Relaxed structures: Ag2Cu

In Ag2Cu, every Ag atom was replaced by Li or Cd. Each began in the structure of Ag2Cu, and the atoms and the lattice relaxed within its symmetry.

Ag2Cu (P4/mmm), relaxed in r2SCAN:
{"group": "P4/mmm", "cell": {"a": 2.823, "c": 11.562}, "sites": [["Ag", "1a", 0, 0, 0], ["Ag", "1d", 0.5, 0.5, 0.5], ["Ag", "2h", 0.5, 0.5, 0.1856], ["Cu", "2g", 0, 0, 0.3429]]}

Ag2Cu (P4/mmm), relaxed in PBEsol:
{"group": "P4/mmm", "cell": {"a": 2.791, "c": 11.487}, "sites": [["Ag", "1a", 0, 0, 0], ["Ag", "1d", 0.5, 0.5, 0.5], ["Ag", "2h", 0.5, 0.5, 0.1841], ["Cu", "2g", 0, 0, 0.342]]}

Ag2Cu (P4/mmm), relaxed in r2SCAN+SOC:
{"group": "P4/mmm", "cell": {"a": 2.822, "c": 11.56}, "sites": [["Ag", "1a", 0, 0, 0], ["Ag", "1d", 0.5, 0.5, 0.5], ["Ag", "2h", 0.5, 0.5, 0.1855], ["Cu", "2g", 0, 0, 0.3428]]}

Li2Cu (P4/mmm), relaxed in PBEsol:
{"group": "P4/mmm", "cell": {"a": 2.606, "c": 12.431}, "sites": [["Cu", "2g", 0, 0, 0.3501], ["Li", "1a", 0, 0, 0], ["Li", "1d", 0.5, 0.5, 0.5], ["Li", "2h", 0.5, 0.5, 0.1998]]}

Li2Cu (P4/mmm), relaxed in r2SCAN+SOC:
{"group": "P4/mmm", "cell": {"a": 2.625, "c": 12.544}, "sites": [["Cu", "2g", 0, 0, 0.3505], ["Li", "1a", 0, 0, 0], ["Li", "1d", 0.5, 0.5, 0.5], ["Li", "2h", 0.5, 0.5, 0.2007]]}

Cd2Cu (P4/mmm), relaxed in PBEsol:
{"group": "P4/mmm", "cell": {"a": 3.101, "c": 10.619}, "sites": [["Cd", "1a", 0, 0, 0], ["Cd", "1d", 0.5, 0.5, 0.5], ["Cd", "2h", 0.5, 0.5, 0.1991], ["Cu", "2g", 0, 0, 0.3515]]}

Cd2Cu (P4/mmm), relaxed in r2SCAN+SOC:
{"group": "P4/mmm", "cell": {"a": 3.127, "c": 10.711}, "sites": [["Cd", "1a", 0, 0, 0], ["Cd", "1d", 0.5, 0.5, 0.5], ["Cd", "2h", 0.5, 0.5, 0.2003], ["Cu", "2g", 0, 0, 0.3522]]}

Li2Cu (P4/mmm), held on the lattice of Ag2Cu, relaxed in r2SCAN:
{"group": "P4/mmm", "cell": {"a": 2.823, "c": 11.561}, "sites": [["Cu", "2g", 0, 0, 0.3599], ["Li", "1a", 0, 0, 0], ["Li", "1d", 0.5, 0.5, 0.5], ["Li", "2h", 0.5, 0.5, 0.2126]]}

Li2Cu (P4/mmm), held on the lattice of Ag2Cu, relaxed in PBEsol:
{"group": "P4/mmm", "cell": {"a": 2.791, "c": 11.487}, "sites": [["Cu", "2g", 0, 0, 0.3578], ["Li", "1a", 0, 0, 0], ["Li", "1d", 0.5, 0.5, 0.5], ["Li", "2h", 0.5, 0.5, 0.2097]]}

Li2Cu (P4/mmm), held on the lattice of Ag2Cu, relaxed in r2SCAN+SOC:
{"group": "P4/mmm", "cell": {"a": 2.822, "c": 11.558}, "sites": [["Cu", "2g", 0, 0, 0.3598], ["Li", "1a", 0, 0, 0], ["Li", "1d", 0.5, 0.5, 0.5], ["Li", "2h", 0.5, 0.5, 0.2125]]}
